Computed properties of SrAl3Ga (Cccm)

SrAl3Ga was built from SrAl4 (I4/mmm) by replacing 25% of the Al by Ga in an ordered pattern, then rearranging the Ga and Al atoms into a pattern of space group Cccm.

VASP relaxed the cell in PBE, with PBE PAW potentials (Al, Ga_d, Sr_sv), a 450 eV cutoff, Gaussian smearing of 0.1 eV. A copy was also relaxed with the machine-learned potential PET-OMat-S.

Computing times, on virtual CPUs of a shared server
Method | k-points | One run
PBE (VASP) | 6×5×6 | 3.2 min on 1 CPU
PET-OMat-S | n/a | under 1 s on 1 CPU
One run is the wall time to compute the 10-atom cell from scratch, at fixed geometry with those k-points, plus any analysis of its bands, orbitals and charges, which differs between methods.

The density of states is a broadened average over interpolated bands, and can be 20% or more from the value at the Fermi level itself.

The crystal is orthorhombic (Cccm). Its primitive cell in fractional coordinates:
a, b, c = 6.332, 6.36, 6.386 Å; α, β, γ = 90°, 119.72°, 90°
Ga 0.5 0.25 0.5
Ga 0.5 0.75 0.5
Al 0 0.75 0.5
Al 0 0.25 0.5
Al 0.3835 0 0.7643
Al 0.8808 0.5 0.7643
Al 0.6165 0 0.2357
Al 0.1192 0.5 0.2357
Sr 0 0 0
Sr 0.5 0.5 0

At 0 K, PET-OMat-S finds almost no stiffness against one strain. In PBE another ordering, of space group Cmmm, lies 28 meV/atom lower.

Formation energy (eV/atom): PBE gives −0.272, PET-OMat-S gives −0.276
Volume per atom (Å³): PBE gives 22.34, PET-OMat-S gives 22.29
Density of states within 0.4 eV of E_F (states/eV per atom): PBE gives 0.27

It has no band gap in PBE.